Relaxed structures: RhCu2Al2

The amount of Si in RhCu2Al2 was varied, by putting it in place of one Al atom (next to 6 Al, 3 Cu and 3 Rh) in cells of 35, 20 and 10 atoms. In each cell the atoms and the lattice relaxed.

RhCu2Al2 (R3m), relaxed in r2SCAN (VASP):
{"group": "R3m", "cell": {"a": 2.749, "c": 30.605}, "sites": [["Al", "3a", 0, 0, 0.4006], ["Al", "3a", 0, 0, 0.6], ["Cu", "3a", 0, 0, 0.0002], ["Cu", "3a", 0, 0, 0.2013], ["Rh", "3a", 0, 0, 0.7978]]}

Si substituting for Al (next to 6 Al, 3 Cu and 3 Rh) in RhCu2Al2 (R3m), 7.14% Si, relaxed in r2SCAN (VASP):
{"group": "R3", "cell": {"a": 7.283, "c": 30.446}, "sites": [["Al", "3a", 0, 0, 0.8291], ["Al", "9b", 0.0463, 0.8085, 0.4951], ["Al", "9b", 0.048, 0.8097, 0.6947], ["Al", "9b", 0.1424, 0.4281, 0.8283], ["Al", "9b", 0.1425, 0.4278, 0.0283], ["Cu", "3a", 0, 0, 0.2271], ["Cu", "3a", 0, 0, 0.4284], ["Cu", "9b", 0.0465, 0.8137, 0.094], ["Cu", "9b", 0.048, 0.8088, 0.8943], ["Cu", "9b", 0.1409, 0.4279, 0.2274], ["Cu", "9b", 0.1455, 0.4289, 0.4284], ["Rh", "3a", 0, 0, 0.6306], ["Rh", "9b", 0.0489, 0.8113, 0.2976], ["Rh", "9b", 0.1436, 0.4296, 0.6317], ["Si", "3a", 0, 0, 0.0259]]}

Si substituting for Al (next to 6 Al, 3 Cu and 3 Rh) in RhCu2Al2 (R3m), 7.14% Si, relaxed in PBEsol (VASP):
{"group": "R3", "cell": {"a": 7.275, "c": 30.327}, "sites": [["Al", "3a", 0, 0, 0.1148], ["Al", "9b", 0.0464, 0.8085, 0.7809], ["Al", "9b", 0.0481, 0.8097, 0.9804], ["Al", "9b", 0.1424, 0.4281, 0.1141], ["Al", "9b", 0.1425, 0.4278, 0.3139], ["Cu", "3a", 0, 0, 0.5131], ["Cu", "3a", 0, 0, 0.7141], ["Cu", "9b", 0.0465, 0.8141, 0.3797], ["Cu", "9b", 0.0478, 0.8088, 0.1802], ["Cu", "9b", 0.1412, 0.4279, 0.5133], ["Cu", "9b", 0.1454, 0.429, 0.7142], ["Rh", "3a", 0, 0, 0.9161], ["Rh", "9b", 0.0488, 0.8113, 0.5831], ["Rh", "9b", 0.1435, 0.4295, 0.9171], ["Si", "3a", 0, 0, 0.3113]]}

Si substituting for Al (next to 6 Al, 3 Cu and 3 Rh) in RhCu2Al2 (R3m), 12.5% Si, relaxed in r2SCAN (VASP):
{"group": "R3m", "cell": {"a": 5.505, "c": 30.386}, "sites": [["Al", "3a", 0, 0, 0.1007], ["Al", "9b", 0.0001, 0.5, 0.0999], ["Al", "9b", 0.1672, 0.3344, 0.2337], ["Cu", "3a", 0, 0, 0.5002], ["Cu", "3a", 0, 0, 0.7007], ["Cu", "9b", 0.0006, 0.5003, 0.7011], ["Cu", "9b", 0.0057, 0.5028, 0.5011], ["Rh", "3a", 0, 0, 0.2973], ["Rh", "9b", 0.1678, 0.3356, 0.6303], ["Si", "3a", 0, 0, 0.9026]]}

Si substituting for Al (next to 6 Al, 3 Cu and 3 Rh) in RhCu2Al2 (R3m), 12.5% Si, relaxed in PBEsol (VASP):
{"group": "R3m", "cell": {"a": 5.498, "c": 30.266}, "sites": [["Al", "3a", 0, 0, 0.1006], ["Al", "9b", 0.0002, 0.5001, 0.0998], ["Al", "9b", 0.1671, 0.3343, 0.2337], ["Cu", "3a", 0, 0, 0.5002], ["Cu", "3a", 0, 0, 0.7005], ["Cu", "9b", 0.0007, 0.5003, 0.7009], ["Cu", "9b", 0.0064, 0.5032, 0.5011], ["Rh", "3a", 0, 0, 0.2976], ["Rh", "9b", 0.1677, 0.3354, 0.6306], ["Si", "3a", 0, 0, 0.9028]]}

Si substituting for Al (next to 6 Al, 3 Cu and 3 Rh) in RhCu2Al2 (R3m), 25% Si, relaxed in r2SCAN (VASP):
10
Lattice="-2.7595 0 0 1.3798 -2.3898 0 0 1.5932 20.1" pbc="T T T"
Cu 0 0 0.011
Al -1.38 -0.797 2.058
Cu 0 -1.593 4.057
Rh 0 0 6.217
Si -1.38 -0.797 8.017
Cu 0 -1.593 9.936
Al 0 0 11.994
Cu -1.38 -0.797 13.979
Rh -1.38 0.797 16.118
Al 0 0 18.062

Si substituting for Al (next to 6 Al, 3 Cu and 3 Rh) in RhCu2Al2 (R3m), 25% Si, relaxed in PBEsol (VASP):
10
Lattice="-2.7556 0 0 1.3778 -2.3864 0 0 1.5909 20.0197" pbc="T T T"
Cu 0 0 0.01
Al -1.378 -0.795 2.053
Cu 0 -1.591 4.049
Rh 0 0 6.184
Si -1.378 -0.795 7.984
Cu 0 -1.591 9.896
Al 0 0 11.949
Cu -1.378 -0.795 13.931
Rh -1.378 0.795 16.045
Al 0 0 17.987
